Relaxed structures: Sn4P3

A uniaxial stress strained Sn4P3 along [11-20]. Positive strain is tensile. The atoms and the rest of the lattice relaxed, so that the only stress is the imposed one.

Sn4P3 (R-3m), relaxed in PBE (Quantum ESPRESSO):
{"group": "R-3m", "cell": {"a": 4.012, "c": 36.004}, "sites": [["P", "3a", 0, 0, 0], ["P", "6c", 0, 0, 0.4287], ["Sn", "6c", 0, 0, 0.1332], ["Sn", "6c", 0, 0, 0.2897]]}

Sn4P3 (R-3m), -0.75% uniaxial strain along [11-20], relaxed in PBE (Quantum ESPRESSO):
{"group": "C2/m", "cell": {"a": 6.968, "b": 3.982, "c": 12.24, "beta": 100.78}, "sites": [["P", "2a", 0, 0, 0], ["P", "4i", 0.0718, 0.5, 0.7142], ["Sn", "4i", 0.1334, 0, 0.3997], ["Sn", "4i", 0.2106, 0.5, 0.1308]]}

Sn4P3 (R-3m), +0.75% uniaxial strain along [11-20], relaxed in PBE (Quantum ESPRESSO):
{"group": "C2/m", "cell": {"a": 6.93, "b": 4.042, "c": 12.207, "beta": 101.07}, "sites": [["P", "2a", 0, 0, 0], ["P", "4i", 0.0709, 0.5, 0.7139], ["Sn", "4i", 0.133, 0, 0.3996], ["Sn", "4i", 0.2099, 0.5, 0.1307]]}

Sn4P3 (R-3m), +1.5% uniaxial strain along [11-20], relaxed in PBE (Quantum ESPRESSO):
{"group": "C2/m", "cell": {"a": 6.913, "b": 4.072, "c": 12.197, "beta": 101.26}, "sites": [["P", "2a", 0, 0, 0], ["P", "4i", 0.0702, 0.5, 0.7138], ["Sn", "4i", 0.1335, 0, 0.3995], ["Sn", "4i", 0.21, 0.5, 0.1306]]}

Sn4P3 (R-3m), +1.5% uniaxial strain along [11-20], other dimensions held, relaxed in PBE (Quantum ESPRESSO):
{"group": "C2/m", "cell": {"a": 6.949, "b": 4.072, "c": 12.223, "beta": 100.92}, "sites": [["P", "2a", 0, 0, 0], ["P", "4i", 0.0706, 0.5, 0.7136], ["Sn", "4i", 0.1321, 0, 0.399], ["Sn", "4i", 0.209, 0.5, 0.1303]]}
